Computed properties of Mg2LaCo9 (R-3m)

This crystal was built from Mg2LaNi9 (R-3m) by replacing Ni by Co.

Structure relaxed by PBEsol in the program VASP. Also run on that structure: LAK (VASP). Relaxed separately: the machine-learned potential PET-OMat-S.

Computing times, on virtual CPUs of a shared server
Method | k-points | One run
PBEsol (VASP) | 7×7×7 | 4 min on 8 CPUs
LAK (VASP) | 7×7×7 | 11 min on 16 CPUs
PET-OMat-S | n/a | under 1 s on 1 CPU
One run is the wall time to compute the 12-atom cell from scratch, at fixed geometry with those k-points, plus any analysis of its bands, orbitals and charges, which differs between methods.

The density of states is a broadened average over interpolated bands, and can be 20% or more from the value at the Fermi level itself. In a related crystal, the spin moment per atom still moved on a denser k-mesh. The spins were started parallel, and another order may lie lower.

{"space_group": "R-3m (No. 166, hexagonal axes)", "abc_angstrom": [4.851, 4.851, 23.368], "angles": [90, 90, 120], "sites": [["Mg", "6c", 0, 0, 0.144], ["Co", "18h", 0.5038, 0.0076, 0.0857], ["Co", "6c", 0, 0, 0.3362], ["Co", "3b", 0, 0, 0.5], ["La", "3a", 0, 0, 0]]}

Property | PBEsol | PET-OMat-S | LAK
Formation energy (eV/atom) | 0.002 | −0.024 | n/a
Spin moment per atom (μB) | 1.03 | n/a | 1.18
Volume per atom (Å³) | 13.23 | 13.89 | n/a
Bulk modulus (GPa) | n/a | 111 | n/a
Density of states within 0.4 eV of E_F (states/eV per atom) | 1.26 | n/a | 0.83

It has no band gap in PBEsol, and the states at the Fermi level are mainly Co d.

At 0 K, PET-OMat-S finds no imaginary vibration in a supercell of 48 atoms.